Orthorhombic ZrTiPbS2 from first principles

ZrTiPbS2 was built from Zr2PbO2 (I4/mmm) by replacing 50% of the Zr by Ti in an ordered pattern, then replacing O by S.

Structure relaxed by PBEsol in our DFT code. Relaxed separately: the hybrid HSE06 (our DFT code), the machine-learned potential SevenNet-l3i5 and the hybrid HSE12s (our DFT code).

Computing times, on virtual CPUs of a shared AMD EPYC server
Method | k-points | One run
PBEsol (our DFT code) | 6×6×6 | 43 s on 1 CPU
HSE12s (our DFT code) | 6×6×6 | 86 s on 6 CPUs
HSE06 (our DFT code) | 6×6×6 | 72 s on 6 CPUs
SevenNet-l3i5 | n/a | under 1 s on 1 CPU
One run is the wall time to compute the 10-atom cell from scratch, at fixed geometry with those k-points, plus any analysis of its bands, orbitals and charges, which differs between methods.

A machine-learned potential finds that this structure, once disturbed, distorts and gains at least 71 meV per atom. The formation energy's elemental references include the S8 molecule. HSE06 tends to make a metal's bands too wide and its moments too large, so a GGA is often nearer to measurement. HSE12s tends to make a metal's bands too wide and its moments too large, so a GGA is often nearer to measurement. HSE12s is a refit of the screened hybrid HSE06, with more exact exchange of half the range. The density of states is a broadened average over interpolated bands, and can be 20% or more from the value at the Fermi level itself.

{"space_group": "Cmcm (No. 63)", "abc_angstrom": [5.77, 12.048, 5.757], "angles": [90, 90, 90], "sites": [["S", "8e", 0.2511, 0, 0], ["Ti", "4c", 0, 0.3935, 0.25], ["Zr", "4c", 0, 0.1284, 0.25], ["Pb", "4c", 0, 0.2499, 0.75]]}

Property | PBEsol | HSE06 | SevenNet-l3i5 | HSE12s
Formation energy (eV/atom) | −0.772 | −0.745 | −0.823 | n/a
Volume per atom (Å³) | 20.01 | 20.53 | 19.60 | 20.57
Density of states at E_F (states/eV per atom) | 0.67 | 0.51 | n/a | 0.56
Highest phonon at Γ (cm⁻¹) | 391 | 398 | 440 | 400

It has no band gap in PBEsol, and the states at the Fermi level are mainly Ti d and Zr d. It has none in HSE12s or HSE06 either. BEEF-vdW in the program VASP has no result, as its relaxation didn't settle in 14 steps. r2SCAN in our DFT code has no result, as it relaxes the crystal to another structure.

At 0 K, PBEsol finds it unstable, with imaginary vibration at the zone centre (down to 107i cm⁻¹).